Relaxed structures from a DFT study of interstitial N in TiO2 (P42/mnm)

They can include metastable forms and reference structures, such as a clean host or a free molecule. Learned potentials proposed many of the starting structures, and made any amorphous part.

A periodic cell (NO52Ti26, charge +2, atomic moments summing to 0.8 μB), relaxed in r2SCAN:
79
Lattice="9.1927 0 -2.9531 0 4.5963 -8.8593 4.5963 9.1927 0" pbc="T T T"
Ti 6.894 6.942 -10.417
O 10.11 8.28 -10.389
O 8.31 10.061 -10.364
Ti 11.419 11.538 -10.351
O 8.25 5.53 -10.328
O 10.126 12.917 -10.339
O 5.859 10.509 -9.077
O 1.354 6.016 -8.867
O 6.01 6.025 -8.854
O 7.815 7.831 -8.867
Ti 4.543 9.008 -8.936
Ti 9.314 9.126 -8.94
O 10.695 10.553 -8.911
O 12.439 12.397 -8.868
Ti 4.739 4.672 -8.831
Ti 9.122 4.719 -8.8
O 10.562 6.031 -8.838
O 3.169 7.757 -8.843
O 7.973 12.121 -8.803
N 7.673 11.369 -7.731
O 8.425 10.31 -7.548
O 5.531 3.705 -7.38
O 0.892 3.848 -7.383
O 3.683 5.461 -7.401
O 8.282 5.531 -7.352
Ti 2.272 6.782 -7.398
Ti 6.952 6.998 -7.399
O 5.495 8.297 -7.404
O 10.074 8.335 -7.379
O 12.893 10.055 -7.383
O 3.919 10.224 -7.384
Ti 5.62 11.266 -7.405
Ti 11.593 11.456 -7.405
Ti 11.499 6.89 -7.331
O 7.818 3.19 -5.922
Ti 9.242 4.538 -5.907
Ti 4.603 4.558 -5.941
O 6.011 6.037 -5.925
O 10.583 6.02 -5.908
O 3.16 7.793 -5.94
O 7.801 7.862 -5.919
O 10.596 10.614 -5.919
Ti 4.556 9.017 -5.831
Ti 9.298 9.164 -5.812
O 5.98 10.496 -5.789
O 3.281 3.323 -5.661
Ti 2.36 2.344 -4.488
Ti 6.829 2.332 -4.463
Ti 6.917 6.83 -4.515
O 12.869 10.1 -4.463
O 0.888 3.719 -4.446
O 5.554 3.75 -4.413
O 10.112 3.705 -4.443
O 8.312 5.508 -4.446
O 3.724 5.578 -4.413
Ti 11.555 6.856 -4.42
O 5.488 8.246 -4.398
O 10.104 8.31 -4.414
O 8.318 10.095 -4.424
Ti 9.087 0.115 -2.994
O 5.99 1.419 -2.956
O 7.815 3.198 -2.976
Ti 4.537 4.608 -3.009
Ti 9.166 4.63 -2.965
O 6.01 5.988 -2.97
O 7.807 7.793 -2.951
O 12.454 7.782 -2.953
O 1.393 1.395 -2.937
O 3.214 3.182 -2.923
O 10.619 5.998 -2.937
O 3.191 7.803 -2.931
Ti 4.67 9.187 -2.925
Ti 9.099 9.217 -2.917
Ti 6.872 6.86 -1.573
Ti 2.254 2.28 -1.517
O 5.476 3.665 -1.516
O 3.64 5.446 -1.501
O 3.664 0.844 -1.422
O 5.531 8.323 -1.443

A periodic cell (NO128Ti64, charge -3), relaxed in r2SCAN:
193
Lattice="-9.1927 -9.1927 0 9.1927 -9.1927 0 0 -9.1927 11.8124" pbc="T T T"
O 0.775 -16.085 -0.001
O -5.947 -10.716 -0.001
Ti -0.016 -4.648 0.002
Ti 2.254 -16.13 1.39
O -0.912 -12.912 1.442
Ti -2.331 -11.489 1.449
Ti 6.934 -11.447 1.424
O -0.87 -17.472 1.465
Ti -2.306 -16.138 1.484
O -3.713 -14.711 1.48
O -5.505 -12.922 1.481
O 3.697 -12.876 1.482
Ti -6.917 -11.537 1.485
Ti 2.247 -11.521 1.46
O -8.288 -10.108 1.472
O -3.733 -10.112 1.457
O 0.892 -10.094 1.471
O 5.492 -10.096 1.469
O -0.905 -8.296 1.471
O 3.695 -8.295 1.472
Ti -2.344 -6.933 1.459
Ti 2.294 -6.902 1.493
O -3.694 -5.496 1.478
O 0.896 -5.509 1.474
O -0.9 -3.704 1.469
O 1.012 -14.523 1.645
O -5.334 -8.155 1.666
Ti -0.018 -18.412 2.921
O -3.189 -16.996 2.949
O 1.398 -16.988 2.922
O -1.405 -15.178 2.94
Ti -4.59 -13.79 2.947
Ti 4.578 -13.792 2.944
Ti -0.081 -13.697 2.911
O 5.993 -12.395 2.95
O -5.987 -10.603 2.941
O -1.401 -10.591 2.943
O 3.202 -10.587 2.943
O 7.796 -10.588 2.949
Ti -4.519 -9.262 2.921
O -1.401 -5.99 2.943
O 3.215 -15.173 2.973
O -7.796 -12.4 2.958
O -3.196 -12.397 2.956
O 1.369 -12.32 2.983
Ti -0.014 -9.194 2.962
Ti 4.597 -9.231 2.959
O -3.126 -7.828 2.987
O 1.395 -7.802 2.951
O 3.195 -6.003 2.955
Ti -0.038 -4.595 2.965
O 0.909 -19.283 4.412
O -0.892 -17.482 4.411
O 3.7 -17.487 4.447
Ti -2.273 -16.071 4.428
Ti 2.305 -16.074 4.356
O -3.693 -14.695 4.43
O 0.9 -14.685 4.441
O 5.505 -14.688 4.432
O -5.493 -12.891 4.429
O 3.698 -12.881 4.432
O 8.293 -12.89 4.418
Ti -6.879 -11.473 4.428
Ti -2.283 -11.476 4.447
Ti 2.311 -11.467 4.425
Ti 6.862 -11.524 4.398
O 0.904 -10.08 4.434
O 5.497 -10.095 4.416
O -0.885 -8.288 4.437
O 3.698 -8.29 4.415
Ti -2.29 -6.872 4.422
O 0.901 -5.501 4.42
O -0.9 -12.866 4.469
O -3.674 -10.096 4.47
Ti 2.292 -6.903 4.456
O -1.393 -19.779 5.889
Ti 0.009 -18.378 5.884
Ti -4.603 -18.333 5.922
Ti 4.588 -18.335 5.88
O -3.184 -16.978 5.893
O 1.4 -16.988 5.899
O -5.991 -15.187 5.904
O -1.383 -15.187 5.893
O 3.2 -15.186 5.902
Ti -9.139 -13.805 5.931
Ti -4.606 -13.803 5.902
Ti 0.056 -13.802 5.877
Ti 4.583 -13.802 5.906
O -7.782 -12.382 5.896
O -3.199 -12.395 5.905
O 1.411 -12.383 5.909
O 5.993 -12.393 5.9
O -5.99 -10.581 5.897
O -1.392 -10.588 5.916
O 3.203 -10.58 5.91
Ti 0.004 -9.185 5.923
O -3.185 -7.785 5.913
O 1.401 -7.796 5.907
O -1.384 -5.992 5.913
O -0.901 -22.058 7.336
Ti -2.283 -20.668 7.346
O -3.672 -19.287 7.335
Ti 2.319 -20.673 7.383
O 0.905 -19.273 7.37
O -5.491 -17.487 7.359
O -0.883 -17.482 7.369
O 3.698 -17.483 7.389
Ti -6.888 -16.071 7.45
Ti -2.278 -16.073 7.386
Ti 2.294 -16.096 7.351
Ti 6.931 -16.082 7.381
O -8.291 -14.684 7.363
O -3.687 -14.691 7.374
O 0.903 -14.695 7.387
O 5.5 -14.694 7.375
O -5.493 -12.883 7.375
O -0.898 -12.893 7.388
O 3.7 -12.89 7.378
Ti -2.325 -11.53 7.4
Ti 2.32 -11.479 7.381
O -3.694 -10.096 7.39
O 0.909 -10.091 7.392
O -0.891 -8.289 7.394
O -3.196 -21.59 8.847
O 1.369 -21.512 8.824
Ti 0.003 -18.393 8.845
Ti 4.609 -18.419 8.844
O -3.125 -17.023 8.819
O -5.978 -15.174 8.835
Ti -0.036 -13.795 8.846
O 1.398 -12.4 8.849
Ti -0.078 -22.878 8.9
O -1.4 -19.786 8.861
O 3.204 -19.782 8.862
Ti -4.53 -18.457 8.878
O -7.794 -16.99 8.883
O 1.396 -16.996 8.854
O 6.006 -16.996 8.858
O -1.399 -15.187 8.864
O 3.196 -15.196 8.85
O 7.788 -15.178 8.866
Ti -4.602 -13.805 8.863
Ti 4.613 -13.806 8.857
O -3.196 -12.398 8.856
O -1.395 -10.59 8.858
O 3.205 -10.604 8.866
Ti -0.003 -9.236 8.89
O -5.333 -17.347 10.139
O 1.009 -23.719 10.162
O 3.701 -22.071 10.323
Ti -2.338 -20.672 10.341
Ti 2.271 -20.712 10.345
O -3.734 -19.303 10.347
O 0.895 -19.288 10.335
O 5.494 -19.29 10.337
O -0.903 -17.492 10.334
O 3.697 -17.488 10.334
O 8.326 -17.472 10.34
Ti -2.342 -16.144 10.347
Ti 2.295 -16.093 10.318
Ti 6.902 -16.138 10.323
O -3.691 -14.692 10.329
O 0.897 -14.702 10.332
O 5.481 -14.711 10.326
O -0.899 -12.9 10.338
O 3.688 -12.925 10.324
Ti 2.284 -11.555 10.33
O 0.907 -10.11 10.336
O -0.91 -22.104 10.366
Ti -6.942 -16.131 10.415
Ti -2.251 -11.459 10.376
O -1.499 -24.328 11.808
O 3.219 -24.318 11.808
Ti 0.11 -23.278 11.81
Ti 4.598 -22.975 11.809
O -3.214 -21.596 11.808
O 1.405 -21.611 11.808
O -1.411 -19.783 11.81
O 3.177 -19.786 11.81
Ti -0.003 -18.384 11.81
Ti 4.564 -18.393 11.806
Ti -4.96 -18.25 11.808
Ti -8.832 -18.095 11.81
N -6.911 -17.605 11.809
O -3.237 -16.979 11.809
O 1.395 -16.996 11.808
O 5.994 -17.009 11.809
O -1.405 -15.213 11.809
O 3.194 -15.198 11.809
Ti 4.599 -13.832 11.811
O -3.195 -12.387 11.81
O 1.388 -12.423 11.811
O -1.396 -10.598 11.808

A periodic cell (NO128Ti64, charge -1), relaxed in r2SCAN:
193
Lattice="-9.1927 -9.1927 0 9.1927 -9.1927 0 0 -9.1927 11.8124" pbc="T T T"
O 0.831 -16.43 0
O -1.389 -15.17 0.001
O 3.17 -15.181 -0.001
Ti -4.601 -13.767 0
Ti 0.024 -13.753 0.001
Ti 4.558 -13.816 0.002
O -3.197 -12.382 -0.001
O 5.976 -12.398 -0.001
O 1.391 -12.343 0
O -6.012 -10.553 -0.001
O -1.394 -10.573 0
O 3.208 -10.579 0.001
Ti 0.004 -9.179 0
Ti 9.162 -9.193 0.002
N -7.385 -8.272 -0.001
O -3.165 -7.795 0.001
O 1.405 -7.783 0
O 5.994 -7.778 0
O -1.394 -5.982 0.001
O 3.202 -5.983 0
Ti 0 -4.596 0
O 1.413 -3.205 0
O -1.401 -1.422 0
Ti 2.239 -16.122 1.449
O -0.947 -17.53 1.499
Ti -2.294 -16.077 1.477
O -3.694 -14.68 1.476
O 0.951 -14.545 1.532
O -5.491 -12.878 1.477
O -0.911 -12.865 1.467
O 3.682 -12.891 1.48
Ti -6.91 -11.481 1.478
Ti -2.304 -11.473 1.474
Ti 2.303 -11.473 1.485
Ti 6.877 -11.506 1.472
O -8.359 -10.171 1.52
O -3.691 -10.096 1.466
O 0.909 -10.073 1.477
O 5.5 -10.084 1.475
O -0.888 -8.277 1.479
O 3.701 -8.283 1.476
O -5.38 -8.241 1.523
Ti -2.293 -6.889 1.483
Ti 2.305 -6.884 1.48
O -3.705 -5.505 1.473
O 0.903 -5.492 1.476
O -0.895 -3.693 1.478
O 1.377 -16.993 2.931
O -1.388 -15.18 2.944
Ti 0 -13.758 2.945
O 5.984 -12.402 2.95
O -5.995 -10.579 2.946
Ti -4.581 -9.19 2.941
Ti -0.019 -18.422 2.958
O -3.203 -16.969 2.956
O 3.202 -15.206 2.953
Ti -4.589 -13.782 2.951
Ti 4.57 -13.813 2.951
O -7.776 -12.402 2.963
O -3.195 -12.382 2.956
O 1.387 -12.336 2.97
O -1.394 -10.577 2.955
O 3.209 -10.579 2.955
O 7.77 -10.603 2.963
Ti 0.005 -9.184 2.957
Ti 4.605 -9.182 2.954
O -3.159 -7.799 2.968
O 1.404 -7.786 2.956
O -1.393 -5.981 2.955
O 3.201 -5.986 2.958
Ti 0.005 -4.589 2.957
O 0.898 -19.289 4.432
O -0.908 -17.484 4.433
O 3.697 -17.484 4.427
Ti -2.288 -16.079 4.428
Ti 2.302 -16.078 4.407
O -3.694 -14.68 4.431
O 0.901 -14.677 4.425
O 5.498 -14.687 4.43
O -5.491 -12.882 4.432
O -0.899 -12.866 4.45
O 3.693 -12.889 4.427
O 8.296 -12.886 4.428
Ti -6.881 -11.485 4.43
Ti -2.292 -11.478 4.434
Ti 2.305 -11.48 4.437
Ti 6.881 -11.5 4.426
O -3.682 -10.085 4.445
O 0.906 -10.077 4.435
O 5.494 -10.087 4.427
O -0.889 -8.281 4.435
O 3.699 -8.284 4.43
Ti -2.291 -6.887 4.433
Ti 2.298 -6.893 4.441
O 0.903 -5.494 4.432
Ti 0.009 -22.974 5.913
O -1.399 -19.779 5.896
O 3.204 -19.773 5.902
Ti -4.591 -18.374 5.912
Ti -0.002 -18.376 5.904
Ti 4.601 -18.371 5.897
O -3.196 -16.973 5.903
O 1.399 -16.982 5.898
O 5.998 -16.974 5.909
O -5.994 -15.184 5.917
O -1.391 -15.178 5.901
O 3.197 -15.184 5.896
O 7.803 -15.179 5.913
Ti -4.595 -13.785 5.909
Ti 0.008 -13.779 5.899
Ti 4.599 -13.788 5.905
O -7.786 -12.383 5.904
O -3.204 -12.388 5.904
O 1.407 -12.383 5.909
O 5.99 -12.39 5.907
O -1.399 -10.586 5.916
O 3.204 -10.58 5.912
Ti 0.002 -9.186 5.911
O 1.4 -7.79 5.914
O -0.898 -22.06 7.362
Ti -2.29 -20.672 7.377
Ti 2.302 -20.672 7.38
O -3.68 -19.277 7.365
O 0.906 -19.27 7.378
O -5.494 -17.485 7.384
O -0.891 -17.474 7.377
O 3.698 -17.476 7.382
Ti -6.886 -16.08 7.404
Ti -2.294 -16.075 7.381
Ti 2.296 -16.084 7.371
Ti 6.903 -16.076 7.386
O -8.289 -14.677 7.386
O -3.696 -14.686 7.384
O 0.902 -14.686 7.379
O 5.499 -14.682 7.383
O -5.501 -12.889 7.387
O -0.897 -12.885 7.384
O 3.702 -12.882 7.38
Ti -2.311 -11.498 7.385
Ti 2.305 -11.479 7.388
O -3.698 -10.086 7.383
O 0.898 -10.096 7.382
O -0.908 -8.292 7.381
O 1.387 -21.529 8.844
O -3.158 -16.991 8.846
O 1.416 -12.401 8.849
O -1.423 -10.602 8.849
Ti 0.001 -22.953 8.866
O -3.195 -21.574 8.855
O -1.393 -19.77 8.857
O 3.209 -19.771 8.859
Ti -4.579 -18.385 8.867
Ti 0.005 -18.376 8.856
Ti 4.605 -18.375 8.855
O -7.815 -16.993 8.88
O 1.403 -16.977 8.857
O 5.99 -16.969 8.857
O -5.99 -15.206 8.861
O -1.394 -15.173 8.859
O 3.2 -15.178 8.855
O 7.806 -15.181 8.868
Ti -4.622 -13.81 8.865
Ti 0.007 -13.778 8.855
Ti 4.594 -13.773 8.859
O -3.209 -12.401 8.862
O 3.199 -10.579 8.867
Ti -0.028 -9.217 8.86
O 0.952 -23.739 10.28
O -0.911 -22.059 10.343
O 3.681 -22.083 10.335
Ti -2.303 -20.668 10.336
Ti 2.303 -20.665 10.33
O -3.689 -19.288 10.345
O 0.909 -19.265 10.335
O 5.5 -19.276 10.336
O -0.888 -17.469 10.334
O 3.7 -17.475 10.336
O 8.246 -17.531 10.315
O -5.38 -17.435 10.286
Ti -2.293 -16.079 10.33
Ti 2.304 -16.076 10.333
Ti 6.887 -16.067 10.337
O -3.706 -14.696 10.341
O 0.903 -14.685 10.336
O 5.498 -14.68 10.335
O -0.895 -12.885 10.334
O 3.701 -12.877 10.335
Ti -2.314 -11.505 10.338
Ti 2.279 -11.471 10.34
O 0.833 -10.172 10.293
Ti -6.953 -16.122 10.361
Ti 4.6 -18.376 11.811
Ti -4.604 -18.336 11.809

A periodic cell (NO128Ti64, charge +1), relaxed in r2SCAN:
193
Lattice="-9.1927 -9.1927 0 9.1927 -9.1927 0 0 -9.1927 11.8124" pbc="T T T"
Ti -0.051 -13.754 0.015
Ti 4.555 -13.815 0.001
O -1.41 -10.583 -0.001
Ti -0.005 -9.19 0.008
O -1.41 -6.005 0.006
Ti -0.039 -4.609 0.003
O 1.347 -3.149 0.02
O -1.423 -1.455 0.005
Ti -4.848 -9.119 0.054
N -7.124 -8.709 0.684
O -7.974 -9.719 1.215
O -0.94 -17.522 1.463
Ti -2.347 -16.064 1.474
Ti 2.301 -16.093 1.542
O -3.699 -14.681 1.466
O 0.885 -14.687 1.466
O -5.508 -12.921 1.48
O -0.919 -12.886 1.481
O 3.685 -12.902 1.471
Ti -6.809 -11.59 1.457
Ti -2.335 -11.456 1.465
Ti 2.282 -11.489 1.463
Ti 6.803 -11.539 1.506
O -3.727 -10.101 1.462
O 0.898 -10.092 1.474
O 5.499 -10.099 1.473
O -0.895 -8.291 1.466
O 3.691 -8.295 1.472
Ti -2.361 -6.922 1.464
Ti 2.288 -6.89 1.459
O -3.715 -5.513 1.49
O 0.912 -5.474 1.473
O -0.933 -3.712 1.465
O -5.18 -8.068 1.646
O -1.403 -15.199 2.948
Ti 0.015 -13.815 2.946
O -3.212 -12.388 2.948
O 1.397 -12.394 2.948
O -7.84 -12.295 2.904
O -5.986 -10.559 2.924
O -1.413 -10.579 2.947
O 3.199 -10.597 2.945
O 7.846 -10.602 2.906
Ti -0.013 -9.184 2.939
O 1.396 -7.786 2.942
O -1.393 -5.97 2.937
O 3.211 -5.998 2.94
Ti -0.031 -4.582 2.938
Ti -0.089 -18.272 3.034
O -3.213 -16.974 2.952
O 1.363 -16.953 3.005
O 3.175 -15.159 2.998
Ti -4.588 -13.797 2.974
Ti 4.558 -13.785 2.96
O 5.985 -12.386 2.973
Ti -4.499 -9.206 2.97
Ti 4.583 -9.192 2.962
O -3.068 -7.84 3.015
O 0.888 -19.25 4.407
O -0.92 -17.471 4.441
O 3.715 -17.477 4.442
Ti -2.343 -16.043 4.439
O -3.706 -14.674 4.432
O 0.893 -14.685 4.44
O 5.503 -14.687 4.422
O -5.512 -12.876 4.406
O -0.905 -12.89 4.423
O 3.7 -12.885 4.435
O 8.296 -12.874 4.427
Ti -2.293 -11.521 4.415
Ti 2.289 -11.488 4.416
Ti 6.934 -11.451 4.442
Ti -6.894 -11.423 4.397
O 0.902 -10.094 4.414
O 5.513 -10.08 4.421
O -0.864 -8.273 4.435
O 3.691 -8.294 4.424
Ti 2.301 -6.873 4.393
Ti -2.257 -6.846 4.426
O 0.916 -5.47 4.408
Ti 2.337 -16.094 4.469
O -3.667 -10.097 4.479
O 1.4 -21.556 5.886
O -1.391 -19.769 5.911
O 3.192 -19.763 5.897
Ti -4.602 -18.377 5.917
Ti 4.613 -18.36 5.91
O -3.204 -16.98 5.901
O 1.399 -16.989 5.921
O 6.007 -16.966 5.904
O -5.996 -15.173 5.885
O -1.41 -15.181 5.901
O 3.203 -15.177 5.924
Ti -9.156 -13.779 5.902
Ti 0.006 -13.788 5.896
Ti 4.635 -13.791 5.89
Ti -4.617 -13.739 5.92
O -3.2 -12.387 5.904
O 1.395 -12.385 5.903
O 6.006 -12.377 5.894
O -1.38 -10.595 5.895
O 3.199 -10.59 5.898
Ti -0.007 -9.185 5.867
O 1.397 -7.788 5.882
O -1.373 -5.98 5.92
Ti 0.039 -18.393 5.962
Ti -6.906 -16.104 7.311
O -0.901 -22.065 7.377
Ti -2.306 -20.683 7.389
Ti 2.303 -20.681 7.365
O -3.708 -19.282 7.387
O 0.898 -19.282 7.393
O -5.505 -17.479 7.372
O -0.9 -17.483 7.38
O 3.695 -17.484 7.391
Ti -2.299 -16.082 7.385
Ti 2.301 -16.083 7.402
Ti 6.904 -16.095 7.377
O -8.287 -14.669 7.379
O -3.707 -14.679 7.369
O 0.895 -14.69 7.381
O 5.501 -14.673 7.378
O -5.502 -12.877 7.381
O -0.906 -12.888 7.381
O 3.699 -12.878 7.367
Ti 2.315 -11.496 7.366
Ti -2.254 -11.449 7.361
O -3.687 -10.087 7.388
O 0.911 -10.089 7.364
O -0.9 -8.3 7.366
O 1.395 -21.577 8.85
O -7.801 -16.967 8.835
O 5.978 -16.968 8.85
O -5.991 -15.166 8.814
Ti 4.571 -13.761 8.826
O -3.211 -12.394 8.837
O 1.387 -12.393 8.844
Ti 0.067 -9.198 8.799
Ti -0.034 -22.948 8.858
O -3.218 -21.564 8.859
O -1.415 -19.767 8.86
O 3.198 -19.786 8.855
Ti -4.589 -18.4 8.888
Ti -0.019 -18.378 8.891
Ti 4.598 -18.387 8.857
O -3.212 -16.982 8.85
O 1.392 -16.983 8.864
O -1.405 -15.191 8.853
O 3.201 -15.187 8.858
O 7.789 -15.175 8.858
Ti -4.562 -13.779 8.858
Ti -0.02 -13.806 8.851
O -1.401 -10.606 8.862
O 3.179 -10.589 8.865
Ti -6.88 -15.946 10.228
O 0.889 -23.879 10.339
O -0.917 -22.067 10.331
O 3.682 -22.1 10.331
Ti 2.29 -20.686 10.321
Ti -2.361 -20.62 10.343
O 0.895 -19.285 10.333
O 5.5 -19.291 10.338
O -5.549 -17.462 10.32
O -0.903 -17.482 10.337
O 3.692 -17.487 10.337
O 8.229 -17.481 10.257
Ti 2.288 -16.078 10.332
Ti 6.846 -16.033 10.319
O -3.707 -14.692 10.325
O 0.901 -14.678 10.339
O 5.487 -14.669 10.324
O -0.924 -12.9 10.332
O 3.659 -12.925 10.319
Ti -2.35 -11.542 10.293
Ti 2.235 -11.492 10.312
O 0.857 -10.08 10.33
O -3.726 -19.245 10.357
Ti -2.327 -16.108 10.352
O 1.26 -26.204 11.727
Ti 8.872 -18.403 11.69
O -1.407 -24.386 11.801
O -3.222 -21.575 11.804
O 1.388 -21.579 11.807
O -5.89 -19.928 11.769
O 3.196 -19.791 11.807
Ti 4.578 -18.383 11.807
O -3.205 -16.991 11.791
O 1.393 -16.983 11.807
O 5.99 -16.988 11.799
O -6.008 -15.229 11.802
O 3.204 -15.19 11.808
Ti 4.591 -13.786 11.77
O -3.227 -12.414 11.806

A periodic cell (NO128Ti64, charge +3), relaxed in r2SCAN:
193
Lattice="-9.1927 -9.1927 0 9.1927 -9.1927 0 0 -9.1927 11.8124" pbc="T T T"
Ti 0.031 -18.377 0.045
O 1.413 -16.973 0.017
O -1.379 -15.18 0.012
Ti -4.618 -13.777 0.023
O -3.184 -12.394 0.005
O 1.409 -12.378 0.004
O 3.213 -10.582 0.011
Ti 4.611 -9.171 0.033
O 6.003 -7.782 0.007
O -5.945 -6.012 0.014
O -1.418 -6.026 0.005
Ti -0.062 -4.605 0.019
O -3.188 -3.193 0.008
O 1.367 -3.207 0.004
O -1.371 -1.411 0.014
Ti -2.421 -6.969 1.33
Ti -6.916 -11.513 1.416
O -3.709 -10.146 1.431
O 0.917 -10.083 1.417
O -0.887 -17.482 1.49
Ti -2.287 -16.064 1.456
Ti 2.371 -16.103 1.478
O -3.695 -14.679 1.48
O 0.954 -14.674 1.502
O -5.503 -12.877 1.483
O -0.876 -12.881 1.478
O 3.68 -12.882 1.45
Ti -2.269 -11.523 1.471
Ti 2.317 -11.505 1.458
Ti 6.905 -11.476 1.465
O -8.279 -10.096 1.488
O 5.51 -10.083 1.485
O -5.537 -8.374 1.455
O -0.923 -8.3 1.485
O 3.713 -8.279 1.479
Ti 2.295 -6.878 1.476
O -3.644 -5.462 1.507
O 0.882 -5.51 1.486
O -0.946 -3.769 1.523
Ti 0.109 -9.257 2.812
O -3.375 -7.848 2.817
Ti 0.008 -13.772 2.929
Ti 4.556 -13.644 2.92
Ti -4.646 -9.432 2.871
O 1.434 -7.81 2.938
Ti -0.004 -18.389 2.967
O -3.186 -16.977 2.955
O 1.431 -16.985 2.962
O 3.348 -15.252 3.007
O -1.377 -15.173 2.951
Ti -4.579 -13.779 2.96
O -7.803 -12.405 2.952
O -3.178 -12.383 2.952
O 1.38 -12.344 2.952
O 5.965 -12.331 2.954
O -6.045 -10.635 2.96
O 3.179 -10.56 2.952
O 7.819 -10.597 2.959
O -1.39 -10.548 2.962
Ti 4.61 -9.182 2.96
O 3.195 -5.977 2.955
Ti 0.114 -4.529 2.977
O -1.275 -6.268 3.121
N -1.635 -7.036 4.082
O -0.872 -8.004 4.322
O 0.908 -19.292 4.431
O -0.88 -17.471 4.429
O 3.807 -17.459 4.437
Ti 5.33 -16.273 4.432
Ti -2.286 -16.071 4.389
Ti 2.198 -16.063 4.431
O -3.685 -14.677 4.427
O 0.943 -14.659 4.43
O 5.537 -14.483 4.431
O -5.496 -12.884 4.432
O -0.882 -12.883 4.432
O 8.267 -12.925 4.415
O 3.644 -12.838 4.431
Ti -2.249 -11.478 4.431
Ti 6.912 -11.482 4.437
Ti 2.255 -11.429 4.415
O -3.706 -10.129 4.428
O 5.503 -10.083 4.433
O 0.833 -10.018 4.434
O 3.706 -8.28 4.434
Ti 2.333 -6.898 4.429
O 0.9 -5.501 4.444
Ti -6.937 -11.538 4.496
O 3.35 -15.25 5.848
O 1.39 -21.586 5.924
O -1.379 -19.777 5.901
Ti -4.582 -18.378 5.905
Ti 0 -18.381 5.897
O -3.187 -16.977 5.891
O 1.434 -16.983 5.905
O -5.986 -15.186 5.906
O -1.379 -15.179 5.896
Ti -4.569 -13.782 5.896
Ti 0.008 -13.77 5.925
O -3.178 -12.384 5.913
O 1.38 -12.345 5.906
O 5.987 -12.343 5.926
O -6.02 -10.622 5.91
O 3.181 -10.561 5.907
O -1.398 -10.547 5.902
O 1.378 -7.782 5.909
Ti -0.051 -4.652 5.91
O 5.903 -17.043 5.987
Ti 4.568 -13.643 5.957
Ti -4.602 -9.405 6.01
Ti 0.069 -9.237 6.048
O 7.85 -15.137 6.067
Ti -2.297 -16.086 7.317
Ti 6.919 -16.038 7.35
O -0.878 -22.043 7.413
Ti -2.252 -20.668 7.412
Ti 2.258 -20.737 7.446
O -3.689 -19.272 7.379
O 0.909 -19.287 7.378
O -5.494 -17.479 7.38
O -0.885 -17.479 7.37
O 3.689 -17.543 7.394
Ti -6.899 -16.056 7.382
Ti 2.382 -16.095 7.384
O -8.256 -14.66 7.416
O -3.687 -14.684 7.378
O 0.954 -14.676 7.364
O 5.495 -14.647 7.374
O -5.493 -12.887 7.381
O -0.879 -12.89 7.385
O 3.67 -12.867 7.409
Ti -2.258 -11.531 7.396
Ti 2.327 -11.482 7.365
O -3.687 -10.136 7.437
O 0.902 -10.077 7.411
O -0.912 -8.297 7.396
Ti -4.587 -18.382 8.826
Ti 0.043 -18.384 8.82
O -3.19 -16.977 8.846
O 1.42 -16.975 8.839
O -1.379 -15.181 8.829
Ti -4.607 -13.775 8.836
O 1.388 -12.38 8.849
Ti -0.017 -22.977 8.864
O -3.189 -21.575 8.859
O 1.401 -21.581 8.893
O -1.391 -19.761 8.874
O 3.199 -19.793 8.864
Ti 4.611 -18.343 8.918
O -7.797 -16.976 8.87
O 5.985 -16.977 8.891
O -5.975 -15.189 8.87
O 3.229 -15.193 8.858
O 7.796 -15.182 8.873
Ti 0.055 -13.809 8.872
Ti 4.648 -13.808 8.899
O -3.177 -12.396 8.861
O -1.38 -10.593 8.87
O 3.186 -10.586 8.859
Ti -0.037 -9.143 8.944
Ti -2.272 -16.05 10.225
O 0.922 -23.876 10.346
O 3.717 -22.084 10.346
Ti -2.292 -20.684 10.347
O -3.707 -19.296 10.324
O 0.905 -19.264 10.336
O -5.505 -17.496 10.325
O -0.897 -17.459 10.307
Ti -6.896 -16.082 10.331
Ti 2.291 -16.082 10.342
Ti 6.881 -16.079 10.326
O -3.672 -14.682 10.327
O 0.9 -14.695 10.344
O -0.897 -12.911 10.336
O 3.691 -12.887 10.336
Ti -2.294 -11.479 10.333
Ti 2.28 -11.508 10.294
O 0.902 -10.081 10.345
O -0.886 -22.079 10.354
Ti 2.335 -20.649 10.354
O 5.509 -19.286 10.353
O 3.693 -17.489 10.355
O 8.291 -17.474 10.367
O 5.506 -14.674 10.351
Ti -0.048 -18.336 11.736
Ti 0.04 -23 11.801
O -6.014 -19.811 11.802
O -1.397 -19.768 11.809
Ti -4.662 -18.423 11.751
O -3.229 -17.002 11.768
O 1.393 -16.973 11.809
O 3.201 -15.177 11.807
Ti -4.547 -13.809 11.772
